Trigonal Rb2Co3SnF12 from first principles

The starting structure is that of Cs2Cu3SnF12 (R-3m), with Cu replaced by Co, and Cs replaced by Rb.

VASP relaxed the atoms and the lattice in PBE+U, with PBE PAW potentials (F, Co, Rb_sv, Sn_d), a 520 eV cutoff, Gaussian smearing of 0.05 eV, U = 3.32 eV on Co d and 4×4×4 k-points along the computed cell's own vectors. r2SCAN was run once at that geometry, with no U, from the same starting spins. The spins are collinear and spin–orbit coupling is left out, so no moment has an orbital part. An atom's moment is the part within a sphere round it, so the atoms' moments needn't add up to the cell's. In a test, such moments on V to Ni lay typically 0.2 to 0.4 μB from measured ordered moments. In a test, a search of spin orders like the one below ended with antiparallel spins for three in four known antiferromagnets, and with parallel ones for seven in eight ferromagnets.

Computing times, on virtual CPUs of a shared Intel Xeon server
Method | k-points | Work | Runs | Total CPU time
PBE+U (VASP) | 4×4×4 | 1 cell of 18 atoms, relaxed | 3 | 5.3 h
r2SCAN (VASP) | 4×4×4 | 1 cell of 18 atoms, fixed geometry | 1 | 2.7 h
A total includes any relaxation, mostly from another method's geometry, and further runs for band edges, spin states, other properties or references, whose cells and meshes can differ.

The PBE+U formation energy is against the pure elements, each relaxed by the same method but with no U on Co. It includes the fitted corrections of Wang et al. (2021) that the Materials Project uses: −0.462 eV for each F and −1.638 eV for each Co. In a test on known compounds, such values lay typically 0.05 eV per atom from measured enthalpies, and over 0.18 in one case of ten. It doesn't show whether the crystal is stable against other compounds.

The crystal is trigonal (R-3m). Its 18-atom cell in extended XYZ format, in Å:
18
Lattice="3.7102 2.1421 6.4944 -3.7102 2.1421 6.4944 0 -4.2842 6.4944" pbc="T T T"
F 1.481 0.855 6.101
F 0 -1.711 6.101
F -1.481 0.855 6.101
F -1.481 -0.855 13.382
F 0 1.711 13.382
F 1.481 -0.855 13.382
F -1.444 -0.834 8.629
F 0 1.668 8.629
F 1.444 -0.834 8.629
F 1.444 0.834 10.854
F 0 -1.668 10.854
F -1.444 0.834 10.854
Co 0 2.142 6.494
Co 1.855 -1.071 6.494
Co -1.855 -1.071 6.494
Rb 0 0 1.887
Rb 0 0 17.596
Sn 0 0 9.742

Spin moments in μB, in the same order of atoms:
PBE+U: 0.06 0.06 0.06 0.06 0.06 0.06 0.02 0.02 0.02 0.02 0.02 0.02 2.80 2.80 2.80 0.00 0.00 0.01
r2SCAN: 0.08 0.08 0.08 0.08 0.08 0.08 0.02 0.02 0.02 0.02 0.02 0.02 2.77 2.77 2.77 0.00 0.00 0.01

Property | Method and value
Net spin moment of the 18-atom cell | PBE+U gives 9.00 μB, r2SCAN gives 9.00 μB
Formation energy | PBE+U gives −2.665 eV/atom
Volume | PBE+U gives 17.21 Å³ per atom

In PBE+U the state given has parallel spins, and a gap at the computed k-points. Its spins started with sizes of 4 μB on Co. The crystal was first relaxed from a start with parallel spins, and one other pattern of signs was then tried at that geometry. The first state is the one given. The other had antiparallel spins that don't cancel, with a net moment of 3.00 μB for this cell, and lay 11 meV per atom of Co above it. An order that wasn't tried may lie lower. The relaxation kept the symmetry of the atoms and their starting spins. Any distortions of under 0.02 Å were then averaged out.